Relaxed structures: AlBNP

In AlBNP, every Al atom was replaced by Ga or In. Each began in the structure of AlBNP, and the atoms and the lattice relaxed within its symmetry.

AlBNP (Pmm2), unstable to distortion according to a learned potential, relaxed in r2SCAN+rVV10 (VASP):
{"group": "Pmm2", "cell": {"a": 3.222, "b": 7.201, "c": 5.643}, "sites": [["Al", "1a", 0, 0, 0.0346], ["Al", "1c", 0.5, 0, 0.443], ["B", "1b", 0, 0.5, 0.6349], ["B", "1d", 0.5, 0.5, 0.2142], ["N", "1b", 0, 0.5, 0.3585], ["N", "1c", 0.5, 0, 0.1424], ["P", "1a", 0, 0, 0.6667], ["P", "1d", 0.5, 0.5, 0.8389]]}

AlBNP (Pmm2), unstable to distortion according to a learned potential, relaxed in rev-vdW-DF2 (VASP):
{"group": "Pmm2", "cell": {"a": 3.239, "b": 7.056, "c": 5.673}, "sites": [["Al", "1a", 0, 0, 0.0367], ["Al", "1c", 0.5, 0, 0.4451], ["B", "1b", 0, 0.5, 0.6321], ["B", "1d", 0.5, 0.5, 0.2123], ["N", "1b", 0, 0.5, 0.3569], ["N", "1c", 0.5, 0, 0.1443], ["P", "1a", 0, 0, 0.669], ["P", "1d", 0.5, 0.5, 0.8369]]}

GaBNP (Pmm2), unstable to distortion according to a learned potential, relaxed in r2SCAN+rVV10 (VASP):
{"group": "Pmm2", "cell": {"a": 3.264, "b": 7.076, "c": 5.673}, "sites": [["B", "1b", 0, 0.5, 0.6284], ["B", "1d", 0.5, 0.5, 0.2073], ["Ga", "1a", 0, 0, 0.0327], ["Ga", "1c", 0.5, 0, 0.4575], ["N", "1b", 0, 0.5, 0.3542], ["N", "1c", 0.5, 0, 0.1515], ["P", "1a", 0, 0, 0.6697], ["P", "1d", 0.5, 0.5, 0.8321]]}

GaBNP (Pmm2), unstable to distortion according to a learned potential, relaxed in rev-vdW-DF2 (VASP):
{"group": "Pmm2", "cell": {"a": 3.274, "b": 7.044, "c": 5.708}, "sites": [["B", "1b", 0, 0.5, 0.6276], ["B", "1d", 0.5, 0.5, 0.2083], ["Ga", "1a", 0, 0, 0.0324], ["Ga", "1c", 0.5, 0, 0.457], ["N", "1b", 0, 0.5, 0.3548], ["N", "1c", 0.5, 0, 0.1517], ["P", "1a", 0, 0, 0.6699], ["P", "1d", 0.5, 0.5, 0.8317]]}

InBNP (Pmm2), unstable to distortion according to a learned potential, relaxed in r2SCAN+rVV10 (VASP):
{"group": "Pmm2", "cell": {"a": 3.004, "b": 5.802, "c": 8.131}, "sites": [["B", "1b", 0, 0.5, 0.4329], ["B", "1d", 0.5, 0.5, 0.2764], ["In", "1a", 0, 0, 0.1289], ["In", "1c", 0.5, 0, 0.5564], ["N", "1b", 0, 0.5, 0.2489], ["N", "1c", 0.5, 0, 0.299], ["P", "1a", 0, 0, 0.8252], ["P", "1d", 0.5, 0.5, 0.5658]]}

InBNP (Pmm2), unstable to distortion according to a learned potential, relaxed in rev-vdW-DF2 (VASP):
{"group": "Pmm2", "cell": {"a": 2.99, "b": 5.763, "c": 8.377}, "sites": [["B", "1b", 0, 0.5, 0.4382], ["B", "1d", 0.5, 0.5, 0.2774], ["In", "1a", 0, 0, 0.1244], ["In", "1c", 0.5, 0, 0.5463], ["N", "1b", 0, 0.5, 0.2588], ["N", "1c", 0.5, 0, 0.2933], ["P", "1a", 0, 0, 0.8247], ["P", "1d", 0.5, 0.5, 0.5702]]}

GaBNP (Pmm2), held on the lattice of AlBNP, relaxed in r2SCAN+rVV10 (VASP):
{"group": "Pmm2", "cell": {"a": 3.218, "b": 7.217, "c": 5.65}, "sites": [["B", "1b", 0, 0.5, 0.6371], ["B", "1d", 0.5, 0.5, 0.2179], ["Ga", "1a", 0, 0, 0.0231], ["Ga", "1c", 0.5, 0, 0.4481], ["N", "1b", 0, 0.5, 0.3611], ["N", "1c", 0.5, 0, 0.1434], ["P", "1a", 0, 0, 0.6621], ["P", "1d", 0.5, 0.5, 0.8405]]}

GaBNP (Pmm2), held on the lattice of AlBNP, relaxed in rev-vdW-DF2 (VASP):
{"group": "Pmm2", "cell": {"a": 3.237, "b": 7.063, "c": 5.677}, "sites": [["B", "1b", 0, 0.5, 0.6312], ["B", "1d", 0.5, 0.5, 0.2125], ["Ga", "1a", 0, 0, 0.0286], ["Ga", "1c", 0.5, 0, 0.4533], ["N", "1b", 0, 0.5, 0.3565], ["N", "1c", 0.5, 0, 0.1485], ["P", "1a", 0, 0, 0.6674], ["P", "1d", 0.5, 0.5, 0.8354]]}
